Relaxed structures: YPt2In

Films of YPt2In were cut with (010) or (100) faces. Each has the bulk's composition, and bare surfaces. Indices refer to the conventional cell of the ordered crystal (P21/m). The in-plane lattice was held at the bulk's, and all atoms relaxed.

The (100) surface of YPt2In (P21/m), 10.5 Å film, relaxed in r2SCAN:
16
Lattice="4.3331 0 0 0 6.9855 0 0 0 21.7222" pbc="T T F"
In 3.25 6.031 6.507
Y 3.25 2.588 6.837
Pt 1.083 0.621 7.299
Pt 1.083 4.539 7.333
Pt 3.25 0.59 9.077
Pt 3.25 4.438 9.098
Y 1.083 2.487 9.663
In 1.083 6.017 9.886
In 3.25 4.024 11.836
Y 3.25 0.569 12.059
Pt 1.083 2.466 12.645
Pt 1.083 5.603 12.624
Pt 3.25 2.435 14.424
Pt 3.25 5.502 14.39
Y 1.083 0.468 14.885
In 1.083 4.011 15.215

The (100) surface of YPt2In (P21/m), 10.5 Å film, relaxed in PBEsol:
16
Lattice="4.3623 0 0 0 6.8379 0 0 0 21.7222" pbc="T T F"
In 3.272 5.908 6.563
Y 3.272 2.531 6.88
Pt 1.091 0.61 7.34
Pt 1.091 4.44 7.38
Pt 3.272 0.592 9.085
Pt 3.272 4.358 9.116
Y 1.091 2.448 9.68
In 1.091 5.909 9.89
In 3.272 3.92 11.832
Y 3.272 0.543 12.042
Pt 1.091 2.399 12.637
Pt 1.091 5.471 12.607
Pt 3.272 5.389 14.342
Pt 3.272 2.381 14.382
Y 1.091 0.46 14.842
In 1.091 3.921 15.159
